Relaxed structures: MnFe2Co2

A uniaxial stress strained MnFe2Co2 along [100]. Positive strain is tensile. Indices refer to the conventional cell of the ordered crystal (Imm2). The atoms and the rest of the lattice relaxed, so that the only stress is the imposed one.

MnFe2Co2 (Imm2), -1% uniaxial strain along [100], spin-polarized, relaxed in PBEsol (VASP) (doubtful):
{"group": "Imm2", "cell": {"a": 2.409, "b": 3.46, "c": 12.142}, "sites": [["Co", "2a", 0, 0, 0.7997], ["Co", "2a", 0, 0, 0.9995], ["Fe", "2a", 0, 0, 0.401], ["Fe", "2a", 0, 0, 0.6007], ["Mn", "2a", 0, 0, 0.1991]]}

MnFe2Co2 (Imm2), -2% uniaxial strain along [100], spin-polarized, relaxed in PBEsol (VASP) (doubtful):
{"group": "Imm2", "cell": {"a": 2.385, "b": 3.478, "c": 12.108}, "sites": [["Co", "2a", 0, 0, 0.8], ["Co", "2a", 0, 0, 0.9993], ["Fe", "2a", 0, 0, 0.4009], ["Fe", "2a", 0, 0, 0.6007], ["Mn", "2a", 0, 0, 0.1991]]}

MnFe2Co2 (Imm2), -3% uniaxial strain along [100], spin-polarized, relaxed in PBEsol (VASP) (doubtful):
{"group": "Imm2", "cell": {"a": 2.361, "b": 3.494, "c": 12.093}, "sites": [["Co", "2a", 0, 0, 0.8], ["Co", "2a", 0, 0, 0.9993], ["Fe", "2a", 0, 0, 0.4008], ["Fe", "2a", 0, 0, 0.6007], ["Mn", "2a", 0, 0, 0.1992]]}

MnFe2Co2 (Imm2), -3% uniaxial strain along [100], other dimensions held, spin-polarized, relaxed in PBEsol (VASP) (doubtful):
{"group": "Imm2", "cell": {"a": 2.361, "b": 3.454, "c": 12.236}, "sites": [["Co", "2a", 0, 0, 0.7999], ["Co", "2a", 0, 0, 0.9994], ["Fe", "2a", 0, 0, 0.4009], ["Fe", "2a", 0, 0, 0.6009], ["Mn", "2a", 0, 0, 0.1989]]}
